Computed properties of TlHgFCl2 (P21/m)

This crystal was derived from TlCdFBr2 (P21/m) by replacing Br by Cl, then replacing Cd by Hg.

Our DFT code relaxed the cell in r2SCAN+rVV10, with our DFT code's soft PAW datasets, plane waves to 500 eV, Gaussian smearing of 0.02 eV. That geometry also served for the hybrid HSE06 (our DFT code). A copy was also relaxed with rVV10 (our DFT code).

Computing times, on virtual CPUs of a shared AMD EPYC server
Method | k-points | One run
r2SCAN+rVV10 (our DFT code) | 4×7×4 | 66 s on 1 CPU
rVV10 (our DFT code) | 4×7×4 | 48 s on 1 CPU
mTASK (VASP) | 4×7×4 | not given
HISS (our DFT code) | 3×4×2 | 87 s on 1 CPU
HSE06 (our DFT code) | 3×4×2 | 87 s on 1 CPU
HSE06+BSE (VASP) | 4×7×3 | not given
One run is the wall time to compute the 10-atom cell from scratch, at fixed geometry with those k-points, plus any analysis of its bands, orbitals and charges, which differs between methods. The time of a method with +BSE in its name includes its semilocal bands and screening, but not the run whose gap it borrows.

A machine-learned potential finds that this structure, once disturbed, distorts and gains at least 17 meV per atom. Spin-orbit coupling is left out of the properties listed below, though the crystal holds Hg and Tl.

The crystal is monoclinic (P21/m). Its primitive cell in fractional coordinates:
a, b, c = 7.831, 3.935, 9.802 Å; α, β, γ = 90°, 125.6°, 90°
F 0.9341 0.75 0.8617
F 0.0659 0.25 0.1383
Cl 0.2236 0.75 0.5105
Cl 0.7764 0.25 0.4895
Cl 0.7127 0.75 0.125
Cl 0.2873 0.25 0.875
Hg 0.0453 0.75 0.6888
Hg 0.9547 0.25 0.3112
Tl 0.2889 0.75 0.1618
Tl 0.7111 0.25 0.8382

Property | r2SCAN+rVV10 | HSE06 | rVV10
Band gap (eV) | 2.66 | 3.36 | 2.00
Formation energy (eV/atom) | −1.258 | n/a | −1.183
Volume per atom (Å³) | 24.56 | n/a | 25.25
Harmonic-mean electron mass (m_e) | 0.775 | n/a | 0.815
Harmonic-mean hole mass (m_e) | 1.55 | n/a | 1.44
Highest TO phonon at Γ (cm⁻¹) | 300 | n/a | 288

In r2SCAN+rVV10 the gap is indirect; the valence edge is mainly Cl p and Tl s; the conduction edge is mainly Hg s and Cl p. Excitons were added by the Bethe-Salpeter equation (HSE06+BSE, in VASP), on r2SCAN bands moved rigidly to the gap of HSE06. In tests, such excitons' binding energies lay 10 to 90% above those of published calculations. The ions are held still. In a polar crystal their screening weakens the real binding, at times severalfold if it is well under 1 eV. The equation's k-mesh and limited bands can put its refractive index 5% off, or 10% near the absorption edge. HSE06's gap is often 1 to 3 eV too narrow in a wide-gap crystal, and about 1 eV in a thin film, which puts the excitons too low by as much, and an index up to 15% too high. In HSE06+BSE, the lowest direct exciton's binding energy is 0.96 eV and the mean refractive index at 589 nm is 2.27. The binding energy counts from the smallest direct gap, and that exciton is dark or weak.

At 0 K, r2SCAN+rVV10 finds it unstable, with imaginary vibration at the zone centre (down to 29i cm⁻¹).